Computed properties of Sn2Cd2Se3Te (P4/mmm)

This crystal was built from Sn2Ge2Se3Te (P4/mmm; itself made from GeSe by substitution) by replacing Ge by Cd.

Method
We optimised the atoms and lattice with plane-wave r2SCAN in VASP, keeping the symmetry. For comparison we relaxed it with PBEsol (VASP) and the machine-learned potential PET-OMAD-S.

Computing times, on virtual CPUs of a shared AMD EPYC server
Method | k-points | One run
r2SCAN (VASP) | 7×7×7 | not given
r2SCAN (GPAW) | 7×7×7 | 2.2 min on 8 CPUs
PBEsol (VASP) | 7×7×7 | not given
PET-OMAD-S | n/a | under 1 s on 1 CPU
One run is the wall time to compute the 8-atom cell from scratch, at fixed geometry with those k-points, plus any analysis of its bands, orbitals and charges, which differs between methods.

A machine-learned potential finds that this structure, once disturbed, distorts and gains at least 30 meV per atom. The density of states is a broadened average over interpolated bands, and can be 20% or more from the value at the Fermi level itself.

Structure
data_Sn2Cd2Se3Te
_symmetry_space_group_name_H-M 'P4/mmm'
_symmetry_Int_Tables_number 123
_cell_length_a 5.926
_cell_length_b 5.926
_cell_length_c 6.003
_cell_angle_alpha 90
_cell_angle_beta 90
_cell_angle_gamma 90
loop_
_atom_site_label
_atom_site_fract_x
_atom_site_fract_y
_atom_site_fract_z
Cd1 0 0.5 0.5
Se1 0 0.5 0
Se2 0 0 0.5
Sn1 0 0 0
Sn2 0.5 0.5 0
Te1 0.5 0.5 0.5

Properties
Property | r2SCAN | PBEsol | PET-OMAD-S
Formation energy (eV/atom) | −0.451 | −0.392 | −0.395
Volume per atom (Å³) | 26.35 | 25.47 | 25.38
Bulk modulus (GPa) | n/a | n/a | 54
Density of states at E_F (states/eV per atom) | 0.16 | 0.19 | n/a
Shear modulus (GPa) | n/a | n/a | 24
Debye temperature from elasticity (K) | n/a | n/a | 215

It has no band gap in r2SCAN.

Stability
At 0 K, PET-OMAD-S finds a vibration that is very soft or unstable.